Relaxed structures: ZrNi4Zn

A uniaxial stress strained ZrNi4Zn along [001]. Positive strain is tensile. The atoms and the rest of the lattice relaxed, so that the only stress is the imposed one.

ZrNi4Zn (F-43m), -1.6% uniaxial strain along [001], relaxed in PBEsol (Quantum ESPRESSO):
{"group": "I-4m2", "cell": {"a": 4.753, "c": 6.574}, "sites": [["Ni", "8i", 0, 0.2489, 0.3764], ["Zn", "2d", 0, 0.5, 0.75], ["Zr", "2a", 0, 0, 0]]}

ZrNi4Zn (F-43m), -0.8% uniaxial strain along [001], relaxed in PBEsol (Quantum ESPRESSO):
{"group": "I-4m2", "cell": {"a": 4.737, "c": 6.627}, "sites": [["Ni", "8i", 0, 0.2486, 0.6239], ["Zn", "2c", 0, 0.5, 0.25], ["Zr", "2a", 0, 0, 0]]}

ZrNi4Zn (F-43m), +0.8% uniaxial strain along [001], relaxed in PBEsol (Quantum ESPRESSO):
{"group": "I-4m2", "cell": {"a": 4.712, "c": 6.734}, "sites": [["Ni", "8i", 0, 0.2481, 0.6244], ["Zn", "2c", 0, 0.5, 0.25], ["Zr", "2a", 0, 0, 0]]}

ZrNi4Zn (F-43m), +1.6% uniaxial strain along [001], relaxed in PBEsol (Quantum ESPRESSO):
{"group": "I-4m2", "cell": {"a": 4.698, "c": 6.788}, "sites": [["Ni", "8i", 0, 0.2479, 0.6247], ["Zn", "2c", 0, 0.5, 0.25], ["Zr", "2a", 0, 0, 0]]}

ZrNi4Zn (F-43m), +1.6% uniaxial strain along [001], other dimensions held, relaxed in PBEsol (Quantum ESPRESSO):
{"group": "I-4m2", "cell": {"a": 4.724, "c": 6.788}, "sites": [["Ni", "8i", 0, 0.248, 0.6246], ["Zn", "2c", 0, 0.5, 0.25], ["Zr", "2a", 0, 0, 0]]}
